Relaxed structures: BeCdSi2P4

One point defect at a time was put into BeCdSi2P4: Be vacancy; Si-on-Be antisite; Cd vacancy. The perfect cell has 32 atoms. Its lattice was held, and the atoms relaxed.

A neutral Be vacancy in BeCdSi2P4 (I-4), 32-atom cell, spin-polarized, relaxed in PBE (VASP):
{"group": "I-4", "cell": {"a": 7.631, "c": 21.055}, "sites": [["Be", "2a", 0, 0, 0], ["Be", "2b", 0, 0, 0.5], ["Be", "2c", 0, 0.5, 0.25], ["Cd", "8g", 0.2465, 0.7466, 0.6265], ["P", "8g", 0.0176, 0.7551, 0.443], ["P", "8g", 0.021, 0.2551, 0.1934], ["P", "8g", 0.0219, 0.2588, 0.6965], ["P", "8g", 0.0236, 0.7552, 0.9426], ["Si", "4e", 0, 0, 0.2513], ["Si", "4f", 0, 0.5, 0.5006], ["Si", "8g", 0.2461, 0.2464, 0.6263]]}

A neutral Si-on-Be antisite in BeCdSi2P4 (I-4), 32-atom cell, relaxed in PBE (VASP):
{"group": "I-4", "cell": {"a": 7.631, "c": 21.055}, "sites": [["Be", "2a", 0, 0, 0], ["Be", "2b", 0, 0, 0.5], ["Be", "2c", 0, 0.5, 0.25], ["Cd", "8g", 0.2429, 0.7516, 0.1243], ["P", "8g", 0.0176, 0.2483, 0.6915], ["P", "8g", 0.0202, 0.7552, 0.944], ["P", "8g", 0.0204, 0.7566, 0.4428], ["P", "8g", 0.0241, 0.2553, 0.1936], ["Si", "2d", 0, 0.5, 0.75], ["Si", "4e", 0, 0, 0.2489], ["Si", "4f", 0, 0.5, 0.0007], ["Si", "8g", 0.2477, 0.7516, 0.876]]}

A neutral Cd vacancy in BeCdSi2P4 (I-4), 32-atom cell, spin-polarized, relaxed in PBE (VASP):
{"group": "I-4", "cell": {"a": 7.631, "c": 21.055}, "sites": [["Be", "8g", 0.2459, 0.7535, 0.3769], ["Cd", "2a", 0, 0, 0], ["Cd", "2c", 0, 0.5, 0.25], ["Cd", "2d", 0, 0.5, 0.75], ["P", "8g", 0.0042, 0.2282, 0.682], ["P", "8g", 0.0047, 0.7302, 0.9311], ["P", "8g", 0.0051, 0.7376, 0.4373], ["P", "8g", 0.0057, 0.2325, 0.1803], ["Si", "4e", 0, 0, 0.2486], ["Si", "4f", 0, 0.5, 0.5021], ["Si", "8g", 0.2454, 0.249, 0.3769]]}
